Crystal record: SbTeSe4 (P2/m)

This crystal was built from SbTe5 (P2/m) by replacing 80% of the Te by Se in an ordered pattern.

Method
We optimised the atoms and lattice with plane-wave r2SCAN in our DFT code, keeping the symmetry. For comparison we relaxed it with PBEsol (our DFT code).

Computing times, on virtual CPUs of a shared AMD EPYC server
Method | k-points | One run
r2SCAN (our DFT code) | 7×10×5 | 84 s on 1 CPU
PBEsol (our DFT code) | 7×10×5 | 53 s on 1 CPU
One run is the wall time to compute the 6-atom cell from scratch, at fixed geometry with those k-points, plus any analysis of its bands, orbitals and charges, which differs between methods.

The density of states is a broadened average over interpolated bands, and can be 20% or more from the value at the Fermi level itself.

Structure
The crystal is monoclinic (P2/m). Its primitive cell in POSCAR format:
SbTeSe4
1.0
0 5.4136 -0.0937
3.9877 0 0
0 0.5345 -7.5381
Sb Te Se
1 1 4
Direct
0 0 0
0 0.5 0.5
0.2696 0 0.6609
0.7304 0 0.3391
0.34 0.5 0.1226
0.66 0.5 0.8774

Properties
Property | r2SCAN | PBEsol
Formation energy (eV/atom) | −0.043 | −0.086
Volume per atom (Å³) | 27.09 | 25.34
Bulk modulus (GPa) | n/a | 45
Density of states within 0.4 eV of E_F (states/eV per atom) | 0.36 | 0.37

It has no band gap in r2SCAN, and the states at the Fermi level are mainly Se p. The machine-learned potential PET-OMAD-S has no result, as it relaxes the crystal to another structure.

Stability
At 0 K, r2SCAN finds it unstable, with imaginary vibration at the zone centre (down to 40i cm⁻¹), though local-orbital LDA in the program CP2K finds no imaginary vibration at the zone centre.